Relaxed structures: Au4InSb

In Au4InSb, one Au atom in 16 (site 1 of 2) was replaced by Ni or Cd. All runs used one cell of 24 atoms, in which the atoms and the lattice relaxed.

Au4InSb (P2/c), relaxed in PBEsol:
{"group": "P2/c", "cell": {"a": 7.102, "b": 6.494, "c": 5.537, "beta": 102.88}, "sites": [["Au", "4g", 0.1775, 0.0497, 0.4462], ["Au", "4g", 0.3141, 0.4654, 0.5594], ["In", "2e", 0, 0.3369, 0.75], ["Sb", "2f", 0.5, 0.1588, 0.25]]}

Au4InSb (P2/c), relaxed in r2SCAN:
{"group": "P2/c", "cell": {"a": 7.078, "b": 6.614, "c": 5.609, "beta": 102.36}, "sites": [["Au", "4g", 0.1792, 0.0514, 0.4487], ["Au", "4g", 0.3097, 0.4705, 0.5581], ["In", "2e", 0, 0.3301, 0.75], ["Sb", "2f", 0.5, 0.163, 0.25]]}

Ni substituting for Au (site 1 of 2) in Au4InSb (P2/c), 1 in 16, relaxed in PBEsol:
24
Lattice="5.7927 -0.0288 5.3915 -1.2557 6.4219 5.3118 -1.2714 -6.4956 5.399" pbc="T T T"
Au 0.675 -0.356 2.445
In -0.893 4.26 4.018
In -0.889 -2.115 4.089
Sb 2.411 0.928 4.132
Ni 0.087 0.182 5.116
Au 0.906 2.802 5.649
Au 0.94 -3.498 5.704
Au 4.426 -0.384 5.746
Sb 1.811 -0.964 6.647
In -1.546 2.083 6.636
In -1.548 -4.323 6.718
Au 3.117 -3.379 7.731
Au -0.672 -0.382 7.718
Au 3.07 3.019 7.67
Au 0.283 3.376 8.315
Au 0.313 -3.056 8.381
Au 3.894 0.39 8.429
Sb 1.282 0.926 9.385
Au 2.428 -3.086 10.383
Au -1.276 0.283 10.415
Au 2.436 3.36 10.351
Au 3.256 -0.366 11.024
Sb 0.657 -1.117 12.012
Au 2.432 0.244 13.73

Ni substituting for Au (site 1 of 2) in Au4InSb (P2/c), 1 in 16, relaxed in r2SCAN:
24
Lattice="5.7813 -0.0307 5.4826 -1.2361 6.5689 5.3816 -1.2478 -6.6427 5.4691" pbc="T T T"
Au 0.701 -0.373 2.492
In -0.856 -2.109 4.138
In -0.865 4.399 4.072
Sb 2.376 0.956 4.238
Ni 0.091 0.185 5.199
Au 0.919 2.912 5.702
Au 0.953 -3.578 5.762
Au 4.379 -0.426 5.901
Sb 1.754 -1.027 6.723
In -1.501 2.089 6.692
In -1.508 -4.462 6.8
Au 3.202 -3.439 7.834
Au -0.687 -0.367 7.841
Au 3.122 3.143 7.764
Au 0.291 3.419 8.41
Au 0.346 -3.155 8.47
Au 3.945 0.499 8.609
Sb 1.28 0.958 9.511
Au 2.506 -3.196 10.505
Au 2.498 3.398 10.485
Au -1.271 0.293 10.565
Au 3.248 -0.378 11.18
Sb 0.684 -1.159 12.185
Au 2.4 0.224 13.954

Cd substituting for Au (site 1 of 2) in Au4InSb (P2/c), 1 in 16, relaxed in PBEsol:
24
Lattice="5.8106 0.0427 5.4232 -1.3102 6.5872 5.4853 -1.2726 -6.4619 5.3402" pbc="T T T"
Au 0.793 -0.221 2.46
Sb 2.805 1.061 4.077
Cd -0.005 0.701 5.001
Au 0.767 -3.46 5.748
Au 4.641 -0.372 5.705
Au 0.732 3.246 5.834
Sb 1.985 -1.039 6.7
Au -0.494 -0.218 7.713
Au 2.878 -3.467 7.804
Au 2.909 2.994 7.872
Au 3.869 0.258 8.347
Au 0.113 -2.997 8.454
Au 0.17 3.642 8.573
Sb 1.37 1.107 9.44
In 4.743 4.401 9.444
In 4.759 -2.193 9.467
Au 2.242 -2.877 10.533
Au -1.121 0.382 10.505
Au 2.269 3.592 10.579
Au 3.285 -0.225 11.099
In 4.118 -4.242 12.133
Sb 0.723 -0.896 12.213
In 4.115 2.441 12.327
Au 2.689 0.481 13.803
